Monoclinic In2Al2Te5S from first principles

This crystal was derived from InAlS3 (Cmc21) by replacing 83.3% of the S by Te in an ordered pattern.

The geometry is from r2SCAN+D3(BJ) (our DFT code, 500 eV cutoff) under symmetry constraints. Single-point runs followed with G0W0@PBE (VASP).

Computing times, on virtual CPUs of a shared AMD EPYC server
Method | k-points | One run
r2SCAN+D3(BJ) (our DFT code) | 7×4×7 | 2.3 min on 2 CPUs
r2SCAN+D3(BJ)-ATM (our DFT code) | 7×4×7 | 2.5 min on 1 CPU
HSE06+D3(BJ) (VASP) | 4×3×4 | not given
G0W0@PBE (VASP) | 4×2×4 | not given
evGW0@r2SCAN (VASP) | 3×2×3 | not given
One run is the wall time to compute the 10-atom cell from scratch, at fixed geometry with those k-points, plus any analysis of its bands, orbitals and charges, which differs between methods.

The G0W0@PBE k-mesh misses a band edge, which was reached by a step of 0.18 eV along the r2SCAN+D3(BJ) bands. Spin-orbit coupling is left out of the properties listed below, though the crystal holds Te. The formation energy's elemental references include the S8 molecule.

The crystal is monoclinic (Cm). Its primitive cell in JSON:
{"lattice_angstrom": [[4.1089, 0.0, 0.0], [0.0, 0.2618, 6.8789], [2.0545, -10.9378, -0.3965]], "species": ["Al", "Al", "Te", "Te", "Te", "Te", "Te", "S", "In", "In"], "fractional": [[0.3838, 0.536, 0.2323], [0.6212, 0.0946, 0.7576], [0.0607, 0.2498, 0.8786], [0.2775, 0.7448, 0.445], [0.7265, 0.2573, 0.547], [0.407, 0.157, 0.186], [0.5977, 0.7336, 0.8047], [0.9222, 0.6486, 0.1557], [0.1626, 0.5143, 0.6747], [0.8408, 0.9671, 0.3185]]}

At 0 K, rVV10 in our DFT code finds no imaginary vibration at the zone centre. Its r2SCAN+D3(BJ) energy of mixing from InAlS3 and InAlTe3 in the Cmc21 structure is +36 meV/atom.

Property | r2SCAN+D3(BJ) | G0W0@PBE
Band gap (eV) | 0.78 | 1.05
Formation energy (eV/atom) | −0.519 | n/a
Volume per atom (Å³) | 30.87 | n/a
Bulk modulus (GPa) | 26 | n/a

In r2SCAN+D3(BJ) the gap is indirect; the valence edge is mainly Te p; the conduction edge is mainly Te p and In s. The self-consistent evGW0@r2SCAN in the program VASP gives a band gap of 1.21 eV. rVV10 in our DFT code disagrees on the band gap, giving 0.33 eV. The machine-learned potential MACE-MPA-0+D3(BJ) disagrees on the formation energy, giving −0.371 eV/atom.